Relaxed structures from a DFT study of Ga on Si's site in Si3N4 (P63/m)

They can include metastable forms and reference structures, such as a clean host or a free molecule. Learned potentials proposed many of the starting structures, and made any amorphous part.

A periodic cell (GaN48Si35, charge -1), relaxed in r2SCAN:
84
Lattice="3.8028 -6.5866 5.8122 -7.6055 0 5.8122 -3.8028 -6.5866 -5.8122" pbc="T T T"
N -2.789 -8.751 -2.178
N -6.238 -6.41 -2.161
N -2.407 -4.594 -2.183
N -1.093 -11.026 -0.853
Si -3.583 -9.275 -0.724
N -5.173 -8.564 -0.724
N -8.993 -6.804 -0.738
N -1.439 -6.771 -0.732
Si -6.21 -5.44 -0.725
Si -1.586 -5.051 -0.732
N -4.795 -4.44 -0.694
N -1.374 -1.96 -0.735
Ga -0.245 -10.496 0.727
N -7.6 -8.783 0.717
N -2.776 -8.765 0.727
N 0.013 -8.645 0.732
Si -6.008 -8.11 0.729
Si -8.978 -7.732 0.728
Si -1.382 -7.711 0.729
N -6.192 -6.386 0.734
N -2.405 -4.592 0.733
Si -3.999 -3.916 0.736
N -3.8 -2.198 0.727
Si -2.211 -1.51 0.722
Si -2.442 -12.029 2.201
Si -5.408 -11.659 2.179
N -3.825 -10.987 2.168
Si -3.585 -9.276 2.179
N -5.174 -8.562 2.181
N -8.989 -6.802 2.193
N -1.449 -6.772 2.192
Si -6.211 -5.437 2.185
Si 1.394 -5.422 2.174
Si -9.175 -5.071 2.173
Si -1.583 -5.054 2.187
N -7.576 -4.393 2.206
N -4.803 -4.424 2.181
N 0.009 -4.381 2.184
Si -7.393 -2.678 2.18
Si 0.215 -2.664 2.181
N -1.373 -1.965 2.177
N -1.087 -11.037 2.306
N -6.226 -11.209 3.633
Si -7.823 -10.511 3.621
Si -0.217 -10.523 3.648
N -7.601 -8.789 3.634
N -2.79 -8.759 3.632
N -0.01 -8.799 3.643
Si -6.011 -8.114 3.64
Si 1.577 -8.119 3.616
Si -8.98 -7.745 3.643
Si -1.383 -7.747 3.627
N -6.186 -6.384 3.639
N 1.355 -6.404 3.603
N -2.423 -4.605 3.638
Si -4.007 -3.913 3.626
N -6.581 -2.173 3.631
N -3.799 -2.206 3.616
Si -2.211 -1.53 3.637
Si -5.174 -1.16 3.629
Si -5.373 -11.66 5.091
N -3.775 -10.981 5.061
Si -3.59 -9.267 5.083
N -5.165 -8.55 5.088
N -1.419 -6.798 5.084
Si -6.213 -5.42 5.082
Si 1.362 -5.443 5.057
Si -1.601 -5.073 5.089
N -7.596 -4.381 5.091
N -4.818 -4.394 5.069
N -0.021 -4.399 5.088
Si -7.393 -2.663 5.084
N -6.128 -11.241 6.538
N -2.777 -8.773 6.538
Si -6.013 -8.077 6.536
Si -1.381 -7.748 6.535
N 1.395 -6.378 6.535
N -6.144 -6.345 6.53
N -2.442 -4.63 6.535
Si -4.015 -3.909 6.525
N -6.586 -2.161 6.538
N -5.164 -8.547 7.987
N -1.413 -6.799 7.986
N -4.814 -4.4 7.967

A periodic cell (GaN48Si35, charge +1), relaxed in r2SCAN:
84
Lattice="3.8028 -6.5866 5.8122 -7.6055 0 5.8122 -3.8028 -6.5866 -5.8122" pbc="T T T"
N -2.793 -8.755 -2.181
N -6.242 -6.412 -2.164
N -2.402 -4.593 -2.184
N -1.089 -11.035 -0.852
Si -3.59 -9.27 -0.727
N -5.179 -8.567 -0.726
N -8.99 -6.806 -0.741
N -1.432 -6.772 -0.735
Si -6.202 -5.446 -0.73
Si -1.59 -5.052 -0.731
N -4.795 -4.439 -0.7
N -1.38 -1.966 -0.741
Ga -0.242 -10.524 0.724
N -7.602 -8.785 0.729
N -2.777 -8.769 0.724
N 0.012 -8.653 0.724
Si -6.006 -8.108 0.726
Si -8.984 -7.733 0.723
Si -1.407 -7.703 0.725
N -6.199 -6.386 0.731
N -2.403 -4.593 0.729
Si -3.999 -3.926 0.732
N -3.8 -2.202 0.708
Si -2.207 -1.511 0.718
Si -2.44 -12.04 2.199
Si -5.414 -11.666 2.172
N -3.824 -10.987 2.166
Si -3.591 -9.268 2.177
N -5.18 -8.563 2.179
N -8.989 -6.805 2.19
N -1.435 -6.774 2.183
Si -6.2 -5.441 2.181
Si 1.397 -5.423 2.173
Si -9.169 -5.075 2.179
Si -1.587 -5.053 2.184
N -7.572 -4.393 2.211
N -4.802 -4.424 2.178
N 0.01 -4.38 2.179
Si -7.387 -2.673 2.177
Si 0.212 -2.656 2.175
N -1.378 -1.971 2.172
N -1.08 -11.051 2.299
N -6.221 -11.207 3.629
Si -7.818 -10.531 3.617
Si -0.215 -10.539 3.644
N -2.79 -8.758 3.625
N -0.011 -8.802 3.608
Si -6 -8.106 3.637
Si 1.587 -8.116 3.612
Si -8.997 -7.741 3.641
Si -1.393 -7.742 3.622
N -6.19 -6.385 3.636
N 1.352 -6.405 3.6
N -2.42 -4.607 3.632
Si -4.006 -3.921 3.623
N -6.584 -2.17 3.627
N -3.802 -2.208 3.61
Si -2.209 -1.53 3.633
Si -5.179 -1.159 3.621
N -7.604 -8.791 3.663
N -3.77 -10.981 5.049
Si -5.367 -11.666 5.078
Si -3.585 -9.262 5.077
N -5.168 -8.56 5.084
N -1.41 -6.801 5.078
Si 1.361 -5.452 5.058
Si -6.204 -5.421 5.077
Si -1.607 -5.077 5.083
N -7.594 -4.38 5.088
N -4.817 -4.393 5.067
N -0.02 -4.4 5.088
Si -7.393 -2.652 5.079
N -6.109 -11.232 6.534
N -2.779 -8.774 6.533
Si -5.988 -8.067 6.531
Si -1.384 -7.747 6.529
N 1.391 -6.381 6.533
N -6.149 -6.346 6.528
N -2.44 -4.63 6.531
Si -4.013 -3.918 6.522
N -6.588 -2.16 6.533
N -5.169 -8.557 7.98
N -1.408 -6.801 7.979
N -4.815 -4.399 7.967

A periodic cell (GaN48Si35, atomic moments summing to 0.7 μB), relaxed in r2SCAN:
84
Lattice="3.8028 -6.5866 5.8122 -7.6055 0 5.8122 -3.8028 -6.5866 -5.8122" pbc="T T T"
N -2.793 -8.751 -2.176
N -6.236 -6.41 -2.161
N -2.405 -4.596 -2.184
N -1.098 -11.027 -0.848
Si -3.593 -9.277 -0.726
N -5.178 -8.566 -0.722
N -8.991 -6.806 -0.737
N -1.43 -6.77 -0.731
Si -6.209 -5.443 -0.726
Si -1.584 -5.043 -0.73
N -4.796 -4.435 -0.7
N -1.377 -1.964 -0.737
Ga -0.244 -10.545 0.728
N -7.601 -8.782 0.742
N -2.779 -8.77 0.728
N 0.015 -8.648 0.728
Si -6.008 -8.106 0.731
Si -8.982 -7.73 0.728
Si -1.424 -7.692 0.728
N -6.189 -6.385 0.734
N -2.406 -4.595 0.731
Si -4 -3.921 0.734
N -3.8 -2.2 0.702
Si -2.208 -1.51 0.721
Si -2.448 -12.037 2.201
Si -5.412 -11.663 2.178
N -3.828 -10.989 2.168
Si -3.592 -9.28 2.182
N -5.179 -8.564 2.184
N -8.986 -6.803 2.196
N -1.435 -6.772 2.188
Si -6.206 -5.435 2.183
Si 1.393 -5.414 2.178
Si -9.168 -5.072 2.174
Si -1.583 -5.047 2.186
N -7.574 -4.393 2.207
N -4.802 -4.421 2.18
N 0.009 -4.378 2.184
Si -7.383 -2.681 2.18
Si 0.212 -2.659 2.179
N -1.377 -1.968 2.176
N -1.093 -11.037 2.302
N -6.224 -11.208 3.636
Si -7.82 -10.529 3.626
Si -0.217 -10.54 3.643
N -2.792 -8.757 3.63
N -0.009 -8.799 3.584
Si -5.998 -8.102 3.64
Si 1.591 -8.11 3.617
Si -8.997 -7.739 3.643
Si -1.396 -7.741 3.627
N -6.186 -6.38 3.64
N 1.354 -6.402 3.603
N -2.425 -4.611 3.636
Si -4.007 -3.915 3.626
N -6.583 -2.169 3.631
N -3.8 -2.207 3.615
Si -2.211 -1.53 3.637
Si -5.175 -1.158 3.628
N -7.601 -8.788 3.695
Si -5.368 -11.665 5.09
N -3.773 -10.981 5.058
Si -3.583 -9.27 5.084
N -5.164 -8.553 5.088
N -1.413 -6.799 5.081
Si -6.209 -5.412 5.08
Si 1.355 -5.446 5.062
Si -1.605 -5.074 5.089
N -7.595 -4.379 5.092
N -4.817 -4.39 5.072
N -0.024 -4.4 5.09
Si -7.391 -2.659 5.083
N -6.119 -11.233 6.539
N -2.777 -8.771 6.537
Si -5.967 -8.054 6.536
Si -1.382 -7.746 6.534
N 1.394 -6.381 6.535
N -6.15 -6.34 6.532
N -2.444 -4.634 6.536
Si -4.013 -3.912 6.527
N -6.588 -2.158 6.538
N -5.164 -8.551 7.986
N -1.411 -6.8 7.985
N -4.815 -4.394 7.972

A periodic cell (GaN48Si35, charge -3), relaxed in r2SCAN:
84
Lattice="3.8028 -6.5866 5.8122 -7.6055 0 5.8122 -3.8028 -6.5866 -5.8122" pbc="T T T"
N -2.777 -8.736 -2.165
N -6.212 -6.411 -2.19
N -2.317 -4.565 -2.158
Si -6.135 -5.413 -0.765
N -4.707 -4.471 -0.782
N -1.06 -11.011 -0.725
Si -3.579 -9.248 -0.7
N -5.185 -8.577 -0.732
N -8.952 -6.814 -0.748
N -1.392 -6.774 -0.718
Si -1.555 -5.054 -0.727
N -1.353 -1.943 -0.71
N -7.582 -8.775 0.725
N -2.819 -8.689 0.719
N 0.005 -8.692 0.745
Si -8.949 -7.715 0.736
Si -1.37 -7.743 0.741
N -6.157 -6.383 0.712
N -2.365 -4.591 0.737
Si -3.959 -3.935 0.659
N -3.781 -2.203 0.726
Si -2.198 -1.496 0.739
Si -5.959 -8.123 0.763
Ga -0.164 -10.627 0.992
N -4.063 -11.063 2.07
N -4.758 -4.428 2.142
Si -2.629 -11.977 2.219
Si -3.39 -9.443 2.239
N -5.134 -8.607 2.193
N -8.964 -6.799 2.203
N -1.393 -6.764 2.193
Si -6.164 -5.442 2.17
Si 1.404 -5.43 2.198
Si -9.136 -5.054 2.188
Si -1.564 -5.062 2.19
N -7.516 -4.394 2.222
N 0.025 -4.377 2.202
Si -7.384 -2.683 2.195
Si 0.235 -2.662 2.198
N -1.36 -1.978 2.184
N -1.876 -10.487 2.502
Si -0.257 -10.539 3.352
N -7.585 -8.788 3.644
N -0.01 -8.783 3.64
Si -5.969 -8.139 3.624
Si 1.569 -8.128 3.637
Si -1.375 -7.73 3.646
N -6.144 -6.392 3.633
N 1.393 -6.391 3.641
N -2.413 -4.622 3.643
Si -3.993 -3.924 3.609
N -3.792 -2.215 3.604
Si -2.206 -1.529 3.635
Si -5.176 -1.185 3.636
N -6.283 -11.271 3.658
Si -7.836 -10.503 3.711
N -2.889 -8.528 3.707
Si -8.954 -7.739 3.658
N -6.58 -2.185 3.656
N -3.706 -10.954 4.972
Si -5.299 -11.659 5.056
Si -3.594 -9.223 5.088
N -5.193 -8.581 5.113
N -1.35 -6.781 5.118
Si -6.196 -5.436 5.086
Si 1.386 -5.414 5.101
Si -1.593 -5.07 5.107
N -7.561 -4.387 5.137
N -4.835 -4.367 5.056
N -0.016 -4.379 5.088
Si -7.383 -2.673 5.108
N -5.952 -11.217 6.5
Si -1.369 -7.768 6.535
N -6.118 -6.357 6.546
N -2.55 -4.705 6.505
Si -4.054 -3.89 6.536
N -2.775 -8.776 6.551
Si -6.037 -8.115 6.553
N 1.41 -6.361 6.577
N -6.564 -2.151 6.554
N -5.15 -8.542 8.009
N -1.474 -6.851 7.996
Si -1.768 -5.141 7.978
N -4.827 -4.374 8.012

A periodic cell (GaN48Si35, charge -2, atomic moments summing to 0.5 μB), relaxed in r2SCAN:
84
Lattice="3.8028 -6.5866 5.8122 -7.6055 0 5.8122 -3.8028 -6.5866 -5.8122" pbc="T T T"
N -2.785 -8.743 -2.165
N -6.266 -6.436 -2.147
N -2.365 -4.645 -2.142
N -1.072 -10.998 -0.776
N -4.75 -4.431 -0.752
Si -3.577 -9.271 -0.709
N -5.171 -8.568 -0.717
N -8.975 -6.828 -0.748
N -1.43 -6.786 -0.709
Si -6.156 -5.417 -0.744
Si -1.569 -5.072 -0.697
N -1.361 -1.945 -0.723
N -7.593 -8.773 0.719
N -2.791 -8.751 0.744
N 0.025 -8.61 0.712
Si -6.001 -8.097 0.736
Si -8.969 -7.722 0.736
Si -1.383 -7.717 0.749
N -6.174 -6.376 0.726
N -2.39 -4.582 0.749
Si -3.993 -3.925 0.691
N -3.8 -2.201 0.739
Si -2.217 -1.514 0.727
Ga -0.171 -10.48 0.884
Si -2.544 -12.058 2.218
N -3.904 -10.995 2.165
Si -3.591 -9.293 2.19
N -5.174 -8.555 2.191
N -8.968 -6.801 2.205
N -1.452 -6.763 2.205
Si -6.202 -5.432 2.179
Si 1.409 -5.406 2.193
Si -9.176 -5.061 2.185
Si -1.577 -5.047 2.199
N -7.568 -4.389 2.208
N -4.789 -4.432 2.164
N 0.017 -4.374 2.199
Si -7.393 -2.676 2.186
Si 0.221 -2.656 2.192
N -1.367 -1.963 2.183
N -1.279 -11.001 2.341
Si -0.126 -10.477 3.472
N -6.245 -11.227 3.65
N -7.591 -8.784 3.644
N -2.804 -8.74 3.636
Si 1.58 -8.092 3.63
Si -1.392 -7.737 3.644
N -6.176 -6.376 3.644
N 1.393 -6.373 3.626
N -2.415 -4.597 3.648
Si -4.004 -3.922 3.615
N -6.578 -2.183 3.639
N -3.798 -2.221 3.607
Si -2.214 -1.543 3.645
Si -5.17 -1.177 3.626
Si -7.826 -10.503 3.675
N -0.006 -8.736 3.69
Si -6.005 -8.108 3.652
Si -8.968 -7.741 3.657
N -3.752 -10.984 5.045
Si -5.342 -11.687 5.072
Si -3.585 -9.271 5.085
N -5.158 -8.546 5.101
N -1.448 -6.785 5.102
Si -6.203 -5.413 5.09
Si 1.388 -5.419 5.091
Si -1.601 -5.065 5.103
N -7.583 -4.379 5.117
N -4.815 -4.383 5.07
N -0.018 -4.395 5.102
Si -7.389 -2.663 5.095
N -6.092 -11.311 6.514
N -2.775 -8.78 6.543
Si -6.004 -8.061 6.55
Si -1.381 -7.754 6.536
N 1.361 -6.388 6.546
N -6.115 -6.326 6.547
N -2.47 -4.633 6.537
Si -4.025 -3.893 6.538
N -6.577 -2.154 6.55
N -5.152 -8.524 8.001
N -1.433 -6.809 7.99
Si -1.662 -5.085 7.997
N -4.814 -4.371 7.995

A periodic cell (GaN96Si71, charge -1), relaxed in r2SCAN:
168
Lattice="0 13.1731 0 11.4083 6.5866 0 -3.8028 6.5866 -11.6244" pbc="T T T"
N -2.328 8.515 -10.899
N 1.018 10.985 -10.9
N 3.799 10.983 -10.896
Si -2.213 11.69 -10.898
Si 5.388 11.673 -10.899
Si 2.411 12.014 -10.9
N -2.348 13.426 -10.9
N 5.192 13.389 -10.898
N 1.353 15.131 -10.9
Si -0.219 15.856 -10.902
Ga 7.356 15.851 -10.897
N -2.792 17.599 -10.899
N 0.002 17.568 -10.899
N 4.82 17.588 -10.898
N 7.616 17.706 -10.896
Si 1.594 18.244 -10.896
Si -1.379 18.613 -10.898
Si 6.22 18.637 -10.897
N 1.417 19.969 -10.895
N 5.185 21.75 -10.895
Si 3.598 22.44 -10.893
N -1.388 6.367 -9.432
Si -1.577 8.099 -9.448
N 0.021 8.783 -9.416
N 2.797 8.756 -9.443
Si 0.206 10.498 -9.443
N -1.366 11.22 -9.447
N 6.223 11.215 -9.442
N 2.376 12.962 -9.447
Si -2.418 14.346 -9.447
Si 5.158 14.321 -9.419
Si 2.194 14.688 -9.449
N -1.022 15.372 -9.444
N 3.773 15.364 -9.447
Si 4.015 17.076 -9.447
N 2.425 17.787 -9.444
N 6.159 19.577 -9.431
Si 1.389 20.917 -9.44
Si 6.009 21.293 -9.437
N 7.602 21.968 -9.442
Si 7.81 23.685 -9.444
N 6.51 15.318 -9.31
Si -1.377 5.428 -7.987
N -2.421 8.557 -7.986
Si 3.59 9.258 -7.988
N 1.016 10.995 -7.987
N 3.79 10.97 -7.992
Si -2.221 11.649 -8.002
Si 5.379 11.649 -7.985
Si 2.414 12.017 -7.993
N -2.401 13.381 -8.001
N 5.152 13.355 -7.965
N 1.367 15.136 -7.99
Si 7.383 15.831 -7.967
Si -0.21 15.85 -7.995
N 0.006 17.562 -7.982
N 4.807 17.594 -7.99
N 7.597 17.56 -7.977
Si 1.596 18.24 -7.99
Si 6.219 18.603 -7.995
N 1.42 19.964 -7.987
N 5.179 21.746 -7.981
N 8.62 24.176 -7.988
N -1.022 15.347 -6.551
N -1.408 6.377 -6.534
Si 1.379 7.74 -6.535
Si -1.594 8.104 -6.54
N 0 8.78 -6.528
N 2.783 8.756 -6.536
Si 0.205 10.497 -6.539
Si 7.812 10.498 -6.538
N -1.377 11.205 -6.544
N 6.225 11.199 -6.535
N 2.383 12.964 -6.539
Si 5.183 14.322 -6.529
Si 2.214 14.69 -6.542
N 6.59 15.332 -6.5
N 3.804 15.368 -6.54
Si 4.011 17.085 -6.54
N 2.425 17.786 -6.535
N 6.19 19.554 -6.536
Si 8.985 20.913 -6.548
Si 6.012 21.278 -6.535
N 7.604 21.955 -6.539
N -0.002 4.387 -5.092
Si 1.589 5.064 -5.083
Si -1.382 5.429 -5.082
N 1.409 6.79 -5.083
N 5.175 8.554 -5.083
Si 3.591 9.258 -5.087
N 1.014 10.997 -5.085
N 3.797 10.974 -5.089
N 8.62 10.999 -5.087
Si 5.39 11.65 -5.083
Si 2.416 12.017 -5.088
N 5.206 13.371 -5.074
N 1.377 15.142 -5.093
N 8.983 15.143 -5.081
Si -0.211 15.842 -5.101
Si 7.396 15.84 -5.068
N 4.817 17.583 -5.087
N 7.602 17.559 -5.075
Si 9.192 18.237 -5.092
Si 6.221 18.601 -5.087
N 9.008 19.959 -5.101
N -1.018 15.335 -3.671
N 2.425 4.619 -3.631
N 6.186 6.379 -3.636
Si 1.38 7.739 -3.631
Si 6.015 8.103 -3.632
N 0 8.78 -3.63
N 2.781 8.762 -3.636
N 7.604 8.782 -3.638
Si 0.205 10.497 -3.633
Si 7.814 10.499 -3.632
N 6.226 11.198 -3.633
N 2.393 12.964 -3.638
N 9.996 12.967 -3.633
Si 5.182 14.326 -3.627
Si 2.209 14.692 -3.633
Si 9.817 14.691 -3.632
N 6.588 15.341 -3.619
N 3.803 15.367 -3.641
Si 4.009 17.084 -3.634
N 10.03 17.788 -3.638
Si 8.985 20.909 -3.646
Si -0.223 2.659 -2.204
N -0.007 4.388 -2.194
Si 1.583 5.063 -2.172
Si 6.218 5.43 -2.182
N 1.404 6.795 -2.176
N 5.168 8.549 -2.185
Si 3.592 9.265 -2.188
N 1.015 11.003 -2.184
N 3.808 10.976 -2.194
N 8.609 11.008 -2.182
Si 5.399 11.653 -2.177
Si 2.426 12.015 -2.184
Si 10.021 12.016 -2.175
N 5.222 13.376 -2.176
N 1.381 15.144 -2.187
N 8.984 15.159 -2.185
Si 7.394 15.844 -2.172
N 4.821 17.583 -2.186
N 7.595 17.556 -2.175
Si 9.183 18.236 -2.188
N 8.957 19.943 -2.208
N 10.31 8.735 -0.861
Si 8.961 7.735 -0.754
N 3.823 15.37 -0.755
Si 4.008 3.911 -0.731
N 2.437 4.635 -0.726
N 6.179 6.376 -0.728
Si 1.385 7.759 -0.729
Si 5.996 8.101 -0.727
N -0.003 8.794 -0.73
N 2.78 8.786 -0.738
N 7.575 8.778 -0.728
Si 0.204 10.511 -0.728
Si 7.818 10.489 -0.724
N 6.228 11.2 -0.724
N 2.416 12.955 -0.74
N 9.963 12.99 -0.739
Si 5.192 14.331 -0.726
Si 2.226 14.686 -0.725
Si 9.812 14.706 -0.729
N 6.6 15.342 -0.718
N 10.027 17.802 -0.731

A periodic cell (GaN96Si71, atomic moments summing to 0.7 μB), relaxed in r2SCAN:
168
Lattice="0 13.1731 0 11.4083 6.5866 0 -3.8028 6.5866 -11.6244" pbc="T T T"
N -2.317 8.526 -10.899
N 1.018 10.987 -10.9
N 3.799 10.982 -10.9
Si -2.164 11.717 -10.899
Si 5.388 11.669 -10.899
Si 2.414 12.015 -10.9
N -2.353 13.43 -10.9
N 5.19 13.386 -10.898
N 1.35 15.13 -10.902
Ga 7.356 15.796 -10.899
Si -0.218 15.859 -10.904
N -2.791 17.601 -10.9
N 0.002 17.569 -10.897
N 4.818 17.582 -10.897
N 7.617 17.7 -10.898
Si 1.594 18.242 -10.896
Si -1.378 18.614 -10.899
Si 6.171 18.657 -10.898
N 1.42 19.967 -10.897
N 5.184 21.749 -10.897
Si 3.595 22.44 -10.895
N -1.388 6.368 -9.432
Si -1.569 8.096 -9.447
N 0.025 8.78 -9.418
N 2.797 8.755 -9.445
Si 0.218 10.491 -9.444
N -1.362 11.222 -9.45
N 6.223 11.213 -9.443
N 2.377 12.962 -9.448
Si 5.148 14.315 -9.42
Si -2.416 14.358 -9.443
Si 2.187 14.685 -9.45
N -1.02 15.374 -9.443
N 3.768 15.362 -9.449
Si 4.006 17.07 -9.443
N 2.424 17.788 -9.442
N 6.166 19.579 -9.437
Si 1.394 20.912 -9.441
Si 6.011 21.306 -9.44
N 7.604 21.972 -9.446
Si 7.811 23.692 -9.445
N 6.503 15.317 -9.314
Si -1.377 5.428 -7.986
N -2.418 8.557 -7.988
Si 3.589 9.258 -7.989
N 1.015 10.997 -7.989
N 3.79 10.969 -7.993
Si 5.379 11.647 -7.986
Si -2.209 11.661 -8.003
Si 2.416 12.017 -7.993
N -2.399 13.386 -8.002
N 5.154 13.356 -7.968
N 1.366 15.137 -7.991
Si 7.386 15.816 -7.974
Si -0.21 15.851 -7.991
N 0.005 17.562 -7.973
N 4.804 17.593 -7.99
N 7.598 17.562 -8.045
Si 1.594 18.241 -7.988
Si 6.204 18.608 -7.998
N 1.421 19.964 -7.988
N 5.179 21.741 -7.985
N 8.621 24.177 -7.989
N -1.407 6.377 -6.532
Si 1.38 7.74 -6.538
Si -1.592 8.103 -6.538
N -0.001 8.779 -6.53
N 2.784 8.756 -6.538
Si 0.206 10.495 -6.541
Si 7.81 10.501 -6.54
N -1.382 11.204 -6.549
N 6.225 11.199 -6.537
N 2.384 12.965 -6.541
Si 5.18 14.323 -6.532
Si 2.212 14.689 -6.544
N 6.589 15.34 -6.508
N -1.02 15.35 -6.545
N 3.802 15.369 -6.542
Si 4.007 17.083 -6.537
N 2.422 17.787 -6.531
N 6.196 19.551 -6.543
Si 8.986 20.92 -6.545
Si 6.015 21.281 -6.537
N 7.606 21.956 -6.541
N -0.002 4.388 -5.064
Si 1.589 5.069 -5.081
Si -1.386 5.43 -5.081
N 1.408 6.792 -5.083
N 5.176 8.552 -5.087
Si 3.592 9.259 -5.089
N 1.011 10.999 -5.088
N 3.797 10.975 -5.09
N 8.62 10.999 -5.087
Si 5.388 11.652 -5.085
Si 2.416 12.017 -5.09
N 5.209 13.375 -5.078
N 1.38 15.144 -5.092
N 8.984 15.14 -5.08
Si -0.206 15.841 -5.096
Si 7.398 15.839 -5.073
N 4.814 17.585 -5.086
N 7.602 17.561 -5.105
Si 9.194 18.244 -5.095
Si 6.217 18.602 -5.089
N 9.01 19.966 -5.099
N -1.018 15.341 -3.664
N 2.421 4.617 -3.625
N 6.189 6.377 -3.639
Si 1.381 7.744 -3.633
Si 6.013 8.103 -3.634
N 0.002 8.782 -3.629
N 2.781 8.764 -3.638
N 7.603 8.784 -3.637
Si 0.205 10.5 -3.635
Si 7.81 10.499 -3.635
N 6.226 11.199 -3.635
N 2.393 12.965 -3.639
N 10 12.965 -3.626
Si 5.184 14.327 -3.63
Si 2.212 14.69 -3.634
Si 9.821 14.693 -3.631
N 6.588 15.345 -3.624
N 3.804 15.367 -3.64
Si 4.009 17.081 -3.632
N 10.026 17.786 -3.642
Si 8.982 20.911 -3.641
Si -0.22 2.643 -2.198
Si 1.595 5.076 -2.171
Si 6.22 5.431 -2.184
N 1.404 6.799 -2.174
N 5.167 8.548 -2.187
Si 3.593 9.268 -2.191
N 1.014 11.005 -2.186
N 3.808 10.978 -2.193
N 8.607 11.006 -2.181
Si 5.398 11.653 -2.18
Si 2.426 12.015 -2.186
Si 10.006 12.02 -2.172
N 5.225 13.376 -2.18
N 1.384 15.146 -2.184
N 8.983 15.155 -2.184
Si 7.392 15.844 -2.175
N 4.819 17.585 -2.186
N 7.595 17.556 -2.185
Si 9.183 18.235 -2.191
N 8.957 19.943 -2.206
N -0.007 4.389 -2.127
N 10.303 8.733 -0.858
Si 8.95 7.728 -0.752
N 3.829 15.367 -0.755
Si 4.02 3.904 -0.731
N 2.441 4.635 -0.724
N 6.18 6.375 -0.73
Si 1.387 7.77 -0.733
Si 5.989 8.098 -0.728
N -0.001 8.798 -0.728
N 2.781 8.789 -0.74
N 7.57 8.776 -0.727
Si 0.205 10.518 -0.73
Si 7.809 10.484 -0.728
N 6.228 11.201 -0.725
N 2.415 12.956 -0.74
N 9.967 12.992 -0.734
Si 5.198 14.326 -0.728
Si 2.235 14.684 -0.726
Si 9.815 14.719 -0.729
N 6.601 15.343 -0.721
N 10.024 17.8 -0.732

A periodic cell (GaN48Si35, net moment 1 μB), relaxed in HSE06:
84
Lattice="3.8028 -6.5866 5.8122 -7.6055 0 5.8122 -3.8028 -6.5866 -5.8122" pbc="T T T"
N -2.795 -8.749 -2.175
N -6.236 -6.412 -2.159
N -2.407 -4.601 -2.185
N -1.105 -11.033 -0.849
Si -3.596 -9.281 -0.728
N -5.18 -8.569 -0.72
N -8.986 -6.807 -0.736
N -1.432 -6.767 -0.725
Si -6.206 -5.443 -0.726
Si -1.583 -5.035 -0.73
N -4.797 -4.426 -0.705
N -1.383 -1.964 -0.743
Ga -0.245 -10.59 0.728
N -7.601 -8.782 0.748
N -2.791 -8.765 0.73
N 0.016 -8.656 0.726
Si -6.01 -8.109 0.733
Si -8.978 -7.731 0.73
Si -1.457 -7.676 0.729
N -6.184 -6.386 0.733
N -2.408 -4.594 0.73
Si -4.002 -3.914 0.731
N -3.798 -2.198 0.696
Si -2.211 -1.511 0.719
Si -2.46 -12.04 2.204
Si -5.415 -11.665 2.177
N -3.834 -10.99 2.171
Si -3.598 -9.285 2.186
N -5.184 -8.564 2.191
N -8.98 -6.809 2.202
N -1.437 -6.768 2.184
Si -6.202 -5.438 2.182
Si 1.391 -5.407 2.182
Si -9.161 -5.076 2.178
Si -1.582 -5.037 2.185
N -7.569 -4.396 2.207
N -4.804 -4.417 2.178
N 0.009 -4.373 2.183
Si -7.374 -2.687 2.181
Si 0.212 -2.655 2.177
N -1.379 -1.969 2.175
N -1.102 -11.041 2.302
N -0.007 -8.798 3.536
N -6.225 -11.212 3.637
Si -7.82 -10.526 3.632
Si -0.217 -10.537 3.637
N -2.792 -8.756 3.63
Si -6.001 -8.101 3.648
Si 1.589 -8.109 3.61
Si -1.393 -7.744 3.62
N -6.182 -6.378 3.641
N 1.356 -6.401 3.601
N -2.427 -4.612 3.633
Si -4.008 -3.912 3.625
N -6.581 -2.168 3.631
N -3.799 -2.207 3.617
Si -2.213 -1.532 3.637
Si -5.171 -1.159 3.627
N -7.6 -8.786 3.742
Si -8.994 -7.743 3.65
Si -5.362 -11.666 5.088
N -3.769 -10.983 5.062
Si -3.574 -9.277 5.085
N -5.154 -8.548 5.093
N -1.41 -6.804 5.074
Si -6.214 -5.406 5.078
Si 1.344 -5.45 5.06
Si -1.608 -5.076 5.086
N -7.596 -4.374 5.091
N -4.819 -4.388 5.072
N -0.03 -4.401 5.087
Si -7.392 -2.656 5.082
N -6.11 -11.239 6.54
N -2.774 -8.771 6.538
Si -5.931 -8.035 6.538
Si -1.377 -7.746 6.531
N 1.388 -6.381 6.535
N -6.148 -6.335 6.534
N -2.446 -4.635 6.533
Si -4.014 -3.908 6.529
N -6.589 -2.154 6.537
N -5.155 -8.547 7.984
N -1.408 -6.802 7.983
N -4.815 -4.389 7.977
